Relaxed structures: InGeSb2

In InGeSb2, every In atom was replaced by Ga or Hg. Each began in the structure of InGeSb2, and the atoms and the lattice relaxed within its symmetry.

InGeSb2 (R-3m), relaxed in LDA (VASP):
{"group": "R-3m", "cell": {"a": 4.08, "c": 20.786}, "sites": [["Ge", "3b", 0, 0, 0.5], ["In", "3a", 0, 0, 0], ["Sb", "6c", 0, 0, 0.2441]]}

InGeSb2 (R-3m), relaxed in BEEF-vdW (VASP):
{"group": "R-3m", "cell": {"a": 4.209, "c": 21.616}, "sites": [["Ge", "3b", 0, 0, 0.5], ["In", "3a", 0, 0, 0], ["Sb", "6c", 0, 0, 0.2431]]}

InGeSb2 (R-3m), relaxed in optB88-vdW (SIESTA):
{"group": "R-3m", "cell": {"a": 4.235, "c": 21.482}, "sites": [["Ge", "3b", 0, 0, 0.5], ["In", "3a", 0, 0, 0], ["Sb", "6c", 0, 0, 0.2446]]}

GaGeSb2 (R-3m), relaxed in PBEsol (our DFT code):
{"group": "R-3m", "cell": {"a": 4.034, "c": 19.89}, "sites": [["Ga", "3a", 0, 0, 0], ["Ge", "3b", 0, 0, 0.5], ["Sb", "6c", 0, 0, 0.2502]]}

GaGeSb2 (R-3m), relaxed in LDA (VASP):
{"group": "R-3m", "cell": {"a": 4.01, "c": 19.73}, "sites": [["Ga", "3a", 0, 0, 0], ["Ge", "3b", 0, 0, 0.5], ["Sb", "6c", 0, 0, 0.2505]]}

GaGeSb2 (R-3m), relaxed in LAK (VASP):
{"group": "R-3m", "cell": {"a": 4.158, "c": 20.491}, "sites": [["Ga", "3a", 0, 0, 0], ["Ge", "3b", 0, 0, 0.5], ["Sb", "6c", 0, 0, 0.2498]]}

GaGeSb2 (R-3m), relaxed in HSE06 (our DFT code):
{"group": "R-3m", "cell": {"a": 4.02, "c": 20.332}, "sites": [["Ga", "3a", 0, 0, 0], ["Ge", "3b", 0, 0, 0.5], ["Sb", "6c", 0, 0, 0.2495]]}

GaGeSb2 (R-3m), relaxed in optB88-vdW (SIESTA):
{"group": "R-3m", "cell": {"a": 4.155, "c": 20.605}, "sites": [["Ga", "3a", 0, 0, 0], ["Ge", "3b", 0, 0, 0.5], ["Sb", "6c", 0, 0, 0.25]]}

HgGeSb2 (R-3m), relaxed in PBEsol (our DFT code):
{"group": "R-3m", "cell": {"a": 4.072, "c": 20.633}, "sites": [["Ge", "3b", 0, 0, 0.5], ["Hg", "3a", 0, 0, 0], ["Sb", "6c", 0, 0, 0.2444]]}

HgGeSb2 (R-3m), relaxed in LDA (VASP):
{"group": "R-3m", "cell": {"a": 4.058, "c": 20.367}, "sites": [["Ge", "3b", 0, 0, 0.5], ["Hg", "3a", 0, 0, 0], ["Sb", "6c", 0, 0, 0.245]]}

HgGeSb2 (R-3m), relaxed in BEEF-vdW (VASP):
{"group": "R-3m", "cell": {"a": 4.135, "c": 22.071}, "sites": [["Ge", "3b", 0, 0, 0.5], ["Hg", "3a", 0, 0, 0], ["Sb", "6c", 0, 0, 0.2409]]}

HgGeSb2 (R-3m), relaxed in LAK (VASP):
{"group": "R-3m", "cell": {"a": 4.167, "c": 22.445}, "sites": [["Ge", "3b", 0, 0, 0.5], ["Hg", "3a", 0, 0, 0], ["Sb", "6c", 0, 0, 0.2392]]}

HgGeSb2 (R-3m), relaxed in HSE06 (our DFT code):
{"group": "R-3m", "cell": {"a": 4.05, "c": 21.3}, "sites": [["Ge", "3b", 0, 0, 0.5], ["Hg", "3a", 0, 0, 0], ["Sb", "6c", 0, 0, 0.2427]]}

HgGeSb2 (R-3m), relaxed in optB88-vdW (SIESTA):
{"group": "R-3m", "cell": {"a": 4.2, "c": 21.018}, "sites": [["Ge", "3b", 0, 0, 0.5], ["Hg", "3a", 0, 0, 0], ["Sb", "6c", 0, 0, 0.2457]]}

HgGeSb2 (R-3m), held on the lattice of InGeSb2, relaxed in r2SCAN (our DFT code):
{"group": "R-3m", "cell": {"a": 4.147, "c": 21.052}, "sites": [["Ge", "3b", 0, 0, 0.5], ["Hg", "3a", 0, 0, 0], ["Sb", "6c", 0, 0, 0.2433]]}

HgGeSb2 (R-3m), held on the lattice of InGeSb2, relaxed in PBEsol (our DFT code):
{"group": "R-3m", "cell": {"a": 4.102, "c": 21.0}, "sites": [["Ge", "3b", 0, 0, 0.5], ["Hg", "3a", 0, 0, 0], ["Sb", "6c", 0, 0, 0.2439]]}

HgGeSb2 (R-3m), held on the lattice of InGeSb2, relaxed in LDA (VASP):
{"group": "R-3m", "cell": {"a": 4.08, "c": 20.786}, "sites": [["Ge", "3b", 0, 0, 0.5], ["Hg", "3a", 0, 0, 0], ["Sb", "6c", 0, 0, 0.2445]]}

HgGeSb2 (R-3m), held on the lattice of InGeSb2, relaxed in LAK (VASP):
{"group": "R-3m", "cell": {"a": 4.242, "c": 21.622}, "sites": [["Ge", "3b", 0, 0, 0.5], ["Hg", "3a", 0, 0, 0], ["Sb", "6c", 0, 0, 0.2405]]}

HgGeSb2 (R-3m), held on the lattice of InGeSb2, relaxed in HSE06 (our DFT code):
{"group": "R-3m", "cell": {"a": 4.101, "c": 21.331}, "sites": [["Ge", "3b", 0, 0, 0.5], ["Hg", "3a", 0, 0, 0], ["Sb", "6c", 0, 0, 0.2427]]}

HgGeSb2 (R-3m), held on the lattice of InGeSb2, relaxed in optB88-vdW (SIESTA):
{"group": "R-3m", "cell": {"a": 4.235, "c": 21.485}, "sites": [["Ge", "3b", 0, 0, 0.5], ["Hg", "3a", 0, 0, 0], ["Sb", "6c", 0, 0, 0.2454]]}
